Computed properties of LiZnAuSn (F-43m)

LiZnAuSn was derived from LiMgAuSn (F-43m) by replacing Mg by Zn.

r2SCAN: meta-GGA DFT (our DFT code), gave the structure
PBEsol: plane-wave DFT (our DFT code), relaxed for itself
PET-OMat-S: machine-learned potential, relaxed for itself
LDA: plane-wave DFT (VASP), relaxed for itself

Computing times, on virtual CPUs of a shared Intel Xeon (Granite Rapids) server
Method | k-points | One run
r2SCAN (our DFT code) | 10×10×10 | 39 s on 1 CPU
r2SCAN (VASP) | 10×10×10 | not given
PBEsol (our DFT code) | 10×10×10 | 23 s on 1 CPU
LDA (VASP) | 10×10×10 | not given
r2SCAN+rVV10 (VASP) | 10×10×10 | not given
PET-OMat-S | n/a | under 1 s on 1 CPU
One run is the wall time to compute the 4-atom cell from scratch, at fixed geometry with those k-points, plus any analysis of its bands, orbitals and charges, which differs between methods.

A machine-learned potential finds that this structure, once disturbed, distorts and gains at least 51 meV per atom. The Fermi velocity is from interpolated bands, which at times puts it 10 to 20% too low. The density of states is a broadened average over interpolated bands, and can be 20% or more from the value at the Fermi level itself.

The crystal is cubic (F-43m). Its primitive cell in extended XYZ format, in Å:
4
Lattice="0 3.2677 3.2677 3.2677 0 3.2677 3.2677 3.2677 0" pbc="T T T"
Li 4.901 4.901 4.901
Zn 3.268 3.268 3.268
Sn 0 0 0
Au 1.634 1.634 1.634

Property | r2SCAN | PBEsol | PET-OMat-S | LDA
Formation energy (eV/atom) | −0.221 | −0.269 | −0.249 | −0.283
Volume per atom (Å³) | 17.45 | 17.15 | 18.22 | 16.67
Density of states at E_F (states/eV per atom) | 0.22 | 0.24 | n/a | 0.23
Highest phonon at Γ (cm⁻¹) | n/a | 276 | 246 | n/a
Mean Fermi velocity (10⁵ m/s) | 11.3 | 10.6 | n/a | 10.7

It has no band gap in r2SCAN.

At 0 K, PBEsol finds almost no stiffness against one strain.